Computed properties of MoOBr3Cl (P1)

MoOBr3Cl was modelled from MoOBr4 (I4) by replacing 25% of the Br by Cl in an ordered pattern.

r2SCAN+rVV10: meta-GGA DFT (VASP), gave the structure
HSE06: hybrid DFT (Quantum ESPRESSO), at the r2SCAN+rVV10 geometry
rev-vdW-DF2: plane-wave DFT (VASP), relaxed for itself

Computing times, on virtual CPUs of a shared AMD EPYC server
Method | k-points | One run
r2SCAN+rVV10 (VASP) | 4×4×4 | not given
rev-vdW-DF2 (VASP) | 4×4×4 | not given
TM (VASP) | 4×4×4 | not given
HSE06 (Quantum ESPRESSO) | 2×2×2 | 9 min on 16 CPUs
One run is the wall time to compute the 12-atom cell from scratch, at fixed geometry with those k-points, plus any analysis of its bands, orbitals and charges, which differs between methods.

The HSE06 k-mesh misses a band edge, which was reached by a step of 0.08 eV along the r2SCAN+rVV10 bands. The formation energy's elemental references include the Br2 molecule.

Property | r2SCAN+rVV10 | HSE06 | rev-vdW-DF2
Band gap (eV) | 0.82 | 1.28 | 0.63
Formation energy (eV/atom) | −1.182 | n/a | −1.136
Volume per atom (Å³) | 25.24 | n/a | 25.07
Harmonic-mean electron mass (m_e) | 1.012 | n/a | 0.857

In r2SCAN+rVV10 the gap is nearly direct in this ordered cell; the valence edge is mainly Br p; the conduction edge is mainly Mo d.

The crystal is triclinic (P1). Its primitive cell in POSCAR format:
MoOBr3Cl
1.0
-4.4208 4.2982 1.9808
4.4701 4.3512 1.9723
0.0067 -0.0095 -7.8817
O Cl Br Mo
2 2 6 2
Direct
0.9985 0.0006 0.7174
0.0013 0.9992 0.2181
0.3217 0.824 0.9939
0.6778 0.1759 0.4203
0.3393 0.8151 0.4976
0.202 0.3419 0.0954
0.195 0.3451 0.5936
0.6615 0.1855 0.9187
0.7989 0.6579 0.3212
0.8041 0.6549 0.823
0.0024 0.9985 0.0017
0.9974 0.0014 0.5008